Relaxed structures: Li2ZnSi

Films of Li2ZnSi with (0001) faces were cut to different thicknesses. Each has the bulk's composition, and bare surfaces. The in-plane lattice was held at the bulk's, and all atoms relaxed.

Li2ZnSi (P63/mmc), relaxed in r2SCAN (our DFT code):
{"group": "P6_3/mmc", "cell": {"a": 4.186, "c": 8.229}, "sites": [["Li", "4f", "1/3", "2/3", 0.0842], ["Si", "2d", "1/3", "2/3", 0.75], ["Zn", "2b", 0, 0, 0.25]]}

Li2ZnSi (P63/mmc), relaxed in PBEsol (our DFT code):
{"group": "P6_3/mmc", "cell": {"a": 4.167, "c": 8.136}, "sites": [["Li", "4f", "1/3", "2/3", 0.0834], ["Si", "2d", "1/3", "2/3", 0.75], ["Zn", "2b", 0, 0, 0.25]]}

Li2ZnSi (P63/mmc), relaxed in rVV10 (VASP):
{"group": "P6_3/mmc", "cell": {"a": 4.233, "c": 8.196}, "sites": [["Li", "4f", "1/3", "2/3", 0.0827], ["Si", "2d", "1/3", "2/3", 0.75], ["Zn", "2b", 0, 0, 0.25]]}

Li2ZnSi (P63/mmc), relaxed in LDA (SIESTA):
{"group": "P6_3/mmc", "cell": {"a": 4.14, "c": 8.003}, "sites": [["Li", "4f", "1/3", "2/3", 0.0827], ["Si", "2d", "1/3", "2/3", 0.75], ["Zn", "2b", 0, 0, 0.25]]}

The (0001) surface of Li2ZnSi (P63/mmc), 4.1 Å film, relaxed in r2SCAN (our DFT code):
4
Lattice="4.1866 0 0 -2.0933 3.6257 0 0 0 15.7151" pbc="T T F"
Li 2.093 1.209 6.551
Zn 0 0 7.858
Si 0 2.417 7.858
Li 2.093 1.209 9.164

The (0001) surface of Li2ZnSi (P63/mmc), 4.1 Å film, relaxed in PBEsol (our DFT code):
4
Lattice="4.1668 0 0 -2.0834 3.6085 0 0 0 15.7151" pbc="T T F"
Li 2.083 1.203 6.551
Zn 0 0 7.858
Si 0 2.406 7.858
Li 2.083 1.203 9.164

The (0001) surface of Li2ZnSi (P63/mmc), 4.1 Å film, relaxed in rVV10 (VASP):
4
Lattice="4.2322 0 0 -2.1161 3.6652 0 0 0 15.7151" pbc="T T F"
Li 2.116 1.222 6.531
Zn 0 0 7.858
Si 0 2.443 7.858
Li 2.116 1.222 9.184

The (0001) surface of Li2ZnSi (P63/mmc), 4.1 Å film, relaxed in LDA (SIESTA):
4
Lattice="4.1397 0 0 -2.0699 3.5851 0 0 0 15.7151" pbc="T T F"
Li 2.07 1.195 6.538
Zn 0 0 7.858
Si 0 2.39 7.858
Li 2.07 1.195 9.178

The (0001) surface of Li2ZnSi (P63/mmc), 8.1 Å film, relaxed in r2SCAN (our DFT code):
8
Lattice="4.1866 0 0 -2.0933 3.6257 0 0 0 19.7854" pbc="T T F"
Li 2.093 1.209 6.548
Si 0 2.417 7.801
Zn 0 0 7.873
Li 2.093 1.209 9.228
Li 0 2.417 10.558
Zn 0 0 11.913
Si 2.093 1.209 11.985
Li 0 2.417 13.238

The (0001) surface of Li2ZnSi (P63/mmc), 8.1 Å film, relaxed in PBEsol (our DFT code):
8
Lattice="4.1668 0 0 -2.0834 3.6085 0 0 0 19.7854" pbc="T T F"
Li 2.083 1.203 6.586
Si 0 2.406 7.817
Zn 0 0 7.934
Li 2.083 1.203 9.25
Li 0 2.406 10.535
Zn 0 0 11.851
Si 2.083 1.203 11.968
Li 0 2.406 13.199

The (0001) surface of Li2ZnSi (P63/mmc), 8.1 Å film, relaxed in rVV10 (VASP):
8
Lattice="4.2322 0 0 -2.1161 3.6652 0 0 0 19.7854" pbc="T T F"
Li 2.116 1.222 6.545
Si 0 2.443 7.797
Zn 0 0 7.877
Li 2.116 1.222 9.24
Li 0 2.443 10.545
Zn 0 0 11.908
Si 2.116 1.222 11.989
Li 0 2.443 13.24

The (0001) surface of Li2ZnSi (P63/mmc), 8.1 Å film, relaxed in LDA (SIESTA):
8
Lattice="4.1397 0 0 -2.0699 3.5851 0 0 0 19.7854" pbc="T T F"
Li 2.07 1.195 6.603
Si 0 2.39 7.848
Zn 0 0 7.994
Li 2.07 1.195 9.264
Li 0 2.39 10.521
Zn 0 0 11.791
Si 2.07 1.195 11.937
Li 0 2.39 13.182

The (0001) surface of Li2ZnSi (P63/mmc), 12.2 Å film, relaxed in r2SCAN (our DFT code):
12
Lattice="4.1866 0 0 -2.0933 3.6257 0 0 0 23.8557" pbc="T T F"
Li 2.093 1.209 6.526
Zn 0 0 7.839
Si 0 2.417 7.782
Li 2.093 1.209 9.208
Li 0 2.417 10.566
Zn 0 0 11.928
Si 2.093 1.209 11.928
Li 0 2.417 13.29
Li 2.093 1.209 14.648
Zn 0 0 16.017
Si 0 2.417 16.074
Li 2.093 1.209 17.329

The (0001) surface of Li2ZnSi (P63/mmc), 12.2 Å film, relaxed in PBEsol (our DFT code):
12
Lattice="4.1668 0 0 -2.0834 3.6085 0 0 0 23.8557" pbc="T T F"
Li 2.083 1.203 6.586
Si 0 2.406 7.823
Zn 0 0 7.911
Li 2.083 1.203 9.246
Li 0 2.406 10.576
Zn 0 0 11.928
Si 2.083 1.203 11.928
Li 0 2.406 13.28
Li 2.083 1.203 14.61
Zn 0 0 15.945
Si 0 2.406 16.033
Li 2.083 1.203 17.27

The (0001) surface of Li2ZnSi (P63/mmc), 12.2 Å film, relaxed in rVV10 (VASP):
12
Lattice="4.2322 0 0 -2.1161 3.6652 0 0 0 23.8557" pbc="T T F"
Li 2.116 1.222 6.527
Zn 0 0 7.841
Si 0 2.443 7.784
Li 2.116 1.222 9.224
Li 0 2.443 10.558
Zn 0 0 11.928
Si 2.116 1.222 11.928
Li 0 2.443 13.297
Li 2.116 1.222 14.632
Zn 0 0 16.014
Si 0 2.443 16.071
Li 2.116 1.222 17.329

The (0001) surface of Li2ZnSi (P63/mmc), 12.2 Å film, relaxed in LDA (SIESTA):
12
Lattice="4.1397 0 0 -2.0699 3.5851 0 0 0 23.8557" pbc="T T F"
Li 2.07 1.195 6.633
Si 0 2.39 7.889
Zn 0 0 8.004
Li 2.07 1.195 9.288
Li 0 2.39 10.588
Zn 0 0 11.928
Si 2.07 1.195 11.928
Li 0 2.39 13.268
Li 2.07 1.195 14.568
Zn 0 0 15.851
Si 0 2.39 15.967
Li 2.07 1.195 17.222

The (0001) surface of Li2ZnSi (P63/mmc), 16.3 Å film, relaxed in r2SCAN (our DFT code):
16
Lattice="4.1866 0 0 -2.0933 3.6257 0 0 0 27.9259" pbc="T T F"
Li 2.093 1.209 6.507
Zn 0 0 7.81
Si 0 2.417 7.762
Li 2.093 1.209 9.184
Li 0 2.417 10.554
Zn 0 0 11.905
Si 2.093 1.209 11.909
Li 0 2.417 13.274
Li 2.093 1.209 14.652
Zn 0 0 16.021
Si 0 2.417 16.017
Li 2.093 1.209 17.372
Li 0 2.417 18.742
Zn 0 0 20.116
Si 2.093 1.209 20.164
Li 0 2.417 21.419

The (0001) surface of Li2ZnSi (P63/mmc), 16.3 Å film, relaxed in PBEsol (our DFT code):
16
Lattice="4.1668 0 0 -2.0834 3.6085 0 0 0 27.9259" pbc="T T F"
Li 2.083 1.203 6.582
Si 0 2.406 7.821
Zn 0 0 7.905
Li 2.083 1.203 9.243
Li 0 2.406 10.575
Zn 0 0 11.907
Si 2.083 1.203 11.932
Li 0 2.406 13.28
Li 2.083 1.203 14.646
Zn 0 0 16.019
Si 0 2.406 15.994
Li 2.083 1.203 17.351
Li 0 2.406 18.682
Zn 0 0 20.02
Si 2.083 1.203 20.105
Li 0 2.406 21.344

The (0001) surface of Li2ZnSi (P63/mmc), 16.3 Å film, relaxed in rVV10 (VASP):
16
Lattice="4.2322 0 0 -2.1161 3.6652 0 0 0 27.9259" pbc="T T F"
Li 2.116 1.222 6.512
Zn 0 0 7.817
Si 0 2.443 7.771
Li 2.116 1.222 9.207
Li 0 2.443 10.553
Zn 0 0 11.909
Si 2.116 1.222 11.913
Li 0 2.443 13.287
Li 2.116 1.222 14.639
Zn 0 0 16.017
Si 0 2.443 16.012
Li 2.116 1.222 17.373
Li 0 2.443 18.719
Zn 0 0 20.109
Si 2.116 1.222 20.155
Li 0 2.443 21.414

The (0001) surface of Li2ZnSi (P63/mmc), 16.3 Å film, relaxed in LDA (SIESTA):
16
Lattice="4.1397 0 0 -2.0699 3.5851 0 0 0 27.9259" pbc="T T F"
Li 2.07 1.195 6.664
Si 0 2.39 7.921
Zn 0 0 8.034
Li 2.07 1.195 9.32
Li 0 2.39 10.621
Zn 0 0 11.954
Si 2.07 1.195 11.965
Li 0 2.39 13.299
Li 2.07 1.195 14.627
Zn 0 0 15.972
Si 0 2.39 15.961
Li 2.07 1.195 17.305
Li 0 2.39 18.606
Zn 0 0 19.892
Si 2.07 1.195 20.005
Li 0 2.39 21.262
